Tetragonal MnNi3Cu3 from first principles

MnNi3Cu3 was modelled from CoNi3Cu3 (I4mm; itself made from Cu by substitution) by replacing Co by Mn.

The geometry is from PBEsol (VASP, 500 eV cutoff) under symmetry constraints. Single-point runs followed with r2SCAN (VASP). Values from the machine-learned potential MACE-MPA-0 follow a separate relaxation.

Computing times, on virtual CPUs of a shared Intel Xeon server
Method | k-points | One run
PBEsol (VASP) | 16×16×16 | not given
r2SCAN (VASP) | 16×16×16 | not given
MACE-MPA-0 | n/a | under 1 s on 1 CPU
PBEsol+DMFT (w2dynamics) | 14×14×14 | 12 min on 16 CPUs
One run is the wall time to compute the 7-atom cell from scratch, at fixed geometry with those k-points, plus any analysis of its bands, orbitals and charges, which differs between methods. DMFT's k-points and times are for primitive cells, which can have fewer atoms, and one run covers its bands and all the iterations of its loop.

The formation energy's elemental references include antiferromagnetic fcc Mn. The density of states is a broadened average over interpolated bands, and can be 20% or more from the value at the Fermi level itself. The spins were started parallel, and another order may lie lower. The k-mesh alone can make changes of about 3% in the density of states, so its trend here is hardly resolved.

Tetragonal, I4mm (No. 107), with a = 2.494 Å, c = 24.841 Å
Mn 2a (0, 0, 0.5726)
Ni 2a (0, 0, 0.7188), 2a (0, 0, 0.2860), 2a (0, 0, 0.8535)
Cu 2a (0, 0, 0.9974), 2a (0, 0, 0.1474), 2a (0, 0, 0.4242)

Property | Method and value
Formation energy (eV/atom) | PBEsol gives 0.092, MACE-MPA-0 gives 0.065
Spin moment per atom (μB) | PBEsol gives 0.62, r2SCAN gives 0.81
Volume per atom (Å³) | PBEsol gives 11.03, MACE-MPA-0 gives 11.80
Bulk modulus (GPa) | MACE-MPA-0 gives 153
Density of states at E_F (states/eV per atom) | PBEsol gives 1.10, r2SCAN gives 0.67

It has no band gap in PBEsol, and the states at the Fermi level are mainly Ni d and Mn d. Dynamical mean-field theory (PBEsol+DMFT in w2dynamics; U = 6 eV and J = 0.76 eV on Mn d; U = 8.5 eV and J = 0.93 eV on Ni d) describes the paramagnet at 600 K. Such results depend on U and J. The paramagnet is a bad metal, in which d electrons of Mn scatter too strongly to form quasiparticles, so it has no mass enhancement. It has unscreened d moments of up to 3.1 μB.

At 0 K, MACE-MPA-0 finds no imaginary vibration at the zone centre. In PBEsol it is unstable against its elements.